Relaxed structures: Zr3Co4Ge2Si2

In Zr3Co4Ge2Si2, every Zr atom was replaced by V, Nb or Ta. Each began in the structure of Zr3Co4Ge2Si2, and the atoms and the lattice relaxed within its symmetry.

Zr3Co4Ge2Si2 (Immm), relaxed in PBEsol:
{"group": "Immm", "cell": {"a": 3.756, "b": 6.465, "c": 12.757}, "sites": [["Co", "8l", 0, 0.301, 0.3204], ["Ge", "4h", 0, 0.2004, 0.5], ["Si", "4i", 0, 0, 0.2151], ["Zr", "2a", 0, 0, 0], ["Zr", "4j", 0, 0.5, 0.1297]]}

Zr3Co4Ge2Si2 (Immm), relaxed in r2SCAN+rVV10:
{"group": "Immm", "cell": {"a": 3.767, "b": 6.479, "c": 12.803}, "sites": [["Co", "8l", 0, 0.3006, 0.32], ["Ge", "4h", 0, 0.2003, 0.5], ["Si", "4i", 0, 0, 0.2147], ["Zr", "2a", 0, 0, 0], ["Zr", "4j", 0, 0.5, 0.1306]]}

Zr3Co4Ge2Si2 (Immm), relaxed in HSE06:
{"group": "Immm", "cell": {"a": 3.754, "b": 6.479, "c": 12.803}, "sites": [["Co", "8l", 0, 0.2993, 0.3191], ["Ge", "4h", 0, 0.1997, 0.5], ["Si", "4i", 0, 0, 0.2137], ["Zr", "2a", 0, 0, 0], ["Zr", "4j", 0, 0.5, 0.1326]]}

Zr3Co4Ge2Si2 (Immm), relaxed in HISS:
{"group": "Immm", "cell": {"a": 3.755, "b": 6.433, "c": 12.747}, "sites": [["Co", "8l", 0, 0.2991, 0.3191], ["Ge", "4h", 0, 0.199, 0.5], ["Si", "4i", 0, 0, 0.2133], ["Zr", "2a", 0, 0, 0], ["Zr", "4j", 0, 0.5, 0.1334]]}

V3Co4Ge2Si2 (Immm), relaxed in PBEsol:
{"group": "Immm", "cell": {"a": 3.583, "b": 6.297, "c": 11.899}, "sites": [["Co", "8l", 0, 0.2989, 0.3194], ["Ge", "4h", 0, 0.2009, 0.5], ["Si", "4i", 0, 0, 0.2142], ["V", "2a", 0, 0, 0], ["V", "4j", 0, 0.5, 0.126]]}

V3Co4Ge2Si2 (Immm), relaxed in r2SCAN+rVV10:
{"group": "Immm", "cell": {"a": 3.586, "b": 6.3, "c": 11.898}, "sites": [["Co", "8l", 0, 0.2985, 0.3193], ["Ge", "4h", 0, 0.201, 0.5], ["Si", "4i", 0, 0, 0.2135], ["V", "2a", 0, 0, 0], ["V", "4j", 0, 0.5, 0.1263]]}

V3Co4Ge2Si2 (Immm), relaxed in HSE06:
{"group": "Immm", "cell": {"a": 3.572, "b": 6.283, "c": 11.844}, "sites": [["Co", "8l", 0, 0.2975, 0.319], ["Ge", "4h", 0, 0.2022, 0.5], ["Si", "4i", 0, 0, 0.2116], ["V", "2a", 0, 0, 0], ["V", "4j", 0, 0.5, 0.1263]]}

V3Co4Ge2Si2 (Immm), relaxed in HISS:
{"group": "Immm", "cell": {"a": 3.553, "b": 6.24, "c": 11.781}, "sites": [["Co", "8l", 0, 0.2974, 0.3193], ["Ge", "4h", 0, 0.2022, 0.5], ["Si", "4i", 0, 0, 0.2109], ["V", "2a", 0, 0, 0], ["V", "4j", 0, 0.5, 0.1265]]}

Nb3Co4Ge2Si2 (Immm), relaxed in PBEsol:
{"group": "Immm", "cell": {"a": 3.707, "b": 6.34, "c": 12.298}, "sites": [["Co", "8l", 0, 0.2989, 0.3194], ["Ge", "4h", 0, 0.2028, 0.5], ["Nb", "2a", 0, 0, 0], ["Nb", "4j", 0, 0.5, 0.1277], ["Si", "4i", 0, 0, 0.213]]}

Nb3Co4Ge2Si2 (Immm), relaxed in r2SCAN+rVV10:
{"group": "Immm", "cell": {"a": 3.713, "b": 6.351, "c": 12.31}, "sites": [["Co", "8l", 0, 0.2989, 0.3192], ["Ge", "4h", 0, 0.2027, 0.5], ["Nb", "2a", 0, 0, 0], ["Nb", "4j", 0, 0.5, 0.1281], ["Si", "4i", 0, 0, 0.2128]]}

Nb3Co4Ge2Si2 (Immm), relaxed in HSE06:
{"group": "Immm", "cell": {"a": 3.703, "b": 6.344, "c": 12.253}, "sites": [["Co", "8l", 0, 0.2988, 0.3186], ["Ge", "4h", 0, 0.2026, 0.5], ["Nb", "2a", 0, 0, 0], ["Nb", "4j", 0, 0.5, 0.1282], ["Si", "4i", 0, 0, 0.2125]]}

Nb3Co4Ge2Si2 (Immm), relaxed in HISS:
{"group": "Immm", "cell": {"a": 3.688, "b": 6.301, "c": 12.191}, "sites": [["Co", "8l", 0, 0.2985, 0.3187], ["Ge", "4h", 0, 0.2023, 0.5], ["Nb", "2a", 0, 0, 0], ["Nb", "4j", 0, 0.5, 0.1282], ["Si", "4i", 0, 0, 0.2121]]}

Ta3Co4Ge2Si2 (Immm), relaxed in PBEsol:
{"group": "Immm", "cell": {"a": 3.701, "b": 6.334, "c": 12.269}, "sites": [["Co", "8l", 0, 0.2984, 0.3198], ["Ge", "4h", 0, 0.2027, 0.5], ["Si", "4i", 0, 0, 0.2131], ["Ta", "2a", 0, 0, 0], ["Ta", "4j", 0, 0.5, 0.1286]]}

Ta3Co4Ge2Si2 (Immm), relaxed in r2SCAN+rVV10:
{"group": "Immm", "cell": {"a": 3.702, "b": 6.338, "c": 12.265}, "sites": [["Co", "8l", 0, 0.2984, 0.3197], ["Ge", "4h", 0, 0.2026, 0.5], ["Si", "4i", 0, 0, 0.2129], ["Ta", "2a", 0, 0, 0], ["Ta", "4j", 0, 0.5, 0.1288]]}

Ta3Co4Ge2Si2 (Immm), relaxed in HSE06:
{"group": "Immm", "cell": {"a": 3.701, "b": 6.339, "c": 12.234}, "sites": [["Co", "8l", 0, 0.2985, 0.3191], ["Ge", "4h", 0, 0.2023, 0.5], ["Si", "4i", 0, 0, 0.2128], ["Ta", "2a", 0, 0, 0], ["Ta", "4j", 0, 0.5, 0.129]]}

Ta3Co4Ge2Si2 (Immm), relaxed in HISS:
{"group": "Immm", "cell": {"a": 3.683, "b": 6.297, "c": 12.169}, "sites": [["Co", "8l", 0, 0.2984, 0.3192], ["Ge", "4h", 0, 0.2019, 0.5], ["Si", "4i", 0, 0, 0.2126], ["Ta", "2a", 0, 0, 0], ["Ta", "4j", 0, 0.5, 0.1291]]}

Ta3Co4Ge2Si2 (Immm), held on the lattice of Zr3Co4Ge2Si2, relaxed in r2SCAN:
{"group": "Immm", "cell": {"a": 3.777, "b": 6.496, "c": 12.834}, "sites": [["Co", "8l", 0, 0.2966, 0.3189], ["Ge", "4h", 0, 0.2027, 0.5], ["Si", "4i", 0, 0, 0.2126], ["Ta", "2a", 0, 0, 0], ["Ta", "4j", 0, 0.5, 0.1324]]}

Ta3Co4Ge2Si2 (Immm), held on the lattice of Zr3Co4Ge2Si2, relaxed in PBEsol:
{"group": "Immm", "cell": {"a": 3.756, "b": 6.465, "c": 12.757}, "sites": [["Co", "8l", 0, 0.2968, 0.3195], ["Ge", "4h", 0, 0.2027, 0.5], ["Si", "4i", 0, 0, 0.2129], ["Ta", "2a", 0, 0, 0], ["Ta", "4j", 0, 0.5, 0.1315]]}

Ta3Co4Ge2Si2 (Immm), held on the lattice of Zr3Co4Ge2Si2, relaxed in r2SCAN+rVV10:
{"group": "Immm", "cell": {"a": 3.767, "b": 6.479, "c": 12.803}, "sites": [["Co", "8l", 0, 0.2967, 0.3191], ["Ge", "4h", 0, 0.2027, 0.5], ["Si", "4i", 0, 0, 0.2126], ["Ta", "2a", 0, 0, 0], ["Ta", "4j", 0, 0.5, 0.1321]]}

Ta3Co4Ge2Si2 (Immm), held on the lattice of Zr3Co4Ge2Si2, relaxed in HSE06:
{"group": "Immm", "cell": {"a": 3.755, "b": 6.477, "c": 12.803}, "sites": [["Co", "8l", 0, 0.2968, 0.3185], ["Ge", "4h", 0, 0.2022, 0.5], ["Si", "4i", 0, 0, 0.2124], ["Ta", "2a", 0, 0, 0], ["Ta", "4j", 0, 0.5, 0.1323]]}

Ta3Co4Ge2Si2 (Immm), held on the lattice of Zr3Co4Ge2Si2, relaxed in HISS:
{"group": "Immm", "cell": {"a": 3.755, "b": 6.433, "c": 12.747}, "sites": [["Co", "8l", 0, 0.2966, 0.3183], ["Ge", "4h", 0, 0.2018, 0.5], ["Si", "4i", 0, 0, 0.2121], ["Ta", "2a", 0, 0, 0], ["Ta", "4j", 0, 0.5, 0.1323]]}
